Relaxed structures: Ga3AlO6

In Ga3AlO6, every Al atom was replaced by Sc or In. Each began in the structure of Ga3AlO6, and the atoms and the lattice relaxed within its symmetry.

Ga3ScO6 (R3), held on the lattice of Ga3AlO6, relaxed in PBEsol (VASP):
{"group": "R3", "cell": {"a": 4.948, "c": 13.344}, "sites": [["Ga", "3a", 0, 0, 0.3525], ["Ga", "3a", 0, 0, 0.6455], ["Ga", "3a", 0, 0, 0.8566], ["O", "9b", 0.0261, 0.6701, 0.919], ["O", "9b", 0.0497, 0.3606, 0.4164], ["Sc", "3a", 0, 0, 0.1394]]}
